Computed properties of Au2Ag4In3Sn (Amm2)

Au2Ag4In3Sn was derived from AuCu2In2 (Fmm2; itself made from In by substitution) by replacing Cu by Ag, then replacing 25% of the In by Sn in an ordered pattern.

r2SCAN: meta-GGA DFT (our DFT code), gave the structure
PBEsol: plane-wave DFT (our DFT code), relaxed for itself
PET-OMat-S: machine-learned potential, relaxed for itself

Computing times, on virtual CPUs of a shared AMD EPYC server
Method | k-points | One run
r2SCAN (our DFT code) | 6×6×6 | 2.2 min on 1 CPU
r2SCAN (GPAW) | 6×6×6 | not given
PBEsol (our DFT code) | 6×6×6 | 94 s on 1 CPU
HSE06 (our DFT code) | 6×6×6 | 2.7 min on 8 CPUs
PET-OMat-S | n/a | under 1 s on 1 CPU
One run is the wall time to compute the 10-atom cell from scratch, at fixed geometry with those k-points, plus any analysis of its bands, orbitals and charges, which differs between methods.

A machine-learned potential finds that this structure, once disturbed, distorts and gains at least 13 meV per atom. The density of states is a broadened average over interpolated bands, and can be 20% or more from the value at the Fermi level itself.

The crystal is orthorhombic, Amm2 (No. 38), with a = 5.202 Å, b = 5.224 Å, c = 14.853 Å. Its sites are Ag 2a (0, 0, 0.9986), 2b (1/2, 0, 0.5000), 2a (0, 0, 0.4082), 2b (1/2, 0, 0.9035); Sn 2b (1/2, 0, 0.3085); In 2a (0, 0, 0.8080), 2a (0, 0, 0.1878), 2b (1/2, 0, 0.6882); Au 2b (1/2, 0, 0.0948), 2a (0, 0, 0.6022).

At 0 K, PBEsol finds a vibration that is very soft or unstable.

Method | Formation energy (eV/atom) | Volume per atom (Å³) | Density of states within 0.4 eV of E_F (states/eV per atom)
r2SCAN | −0.016 | 20.18 | 0.28
PBEsol | −0.035 | 19.52 | 0.28
PET-OMat-S | −0.034 | 20.95 | n/a

It has no band gap in r2SCAN. It has none in HSE06 either.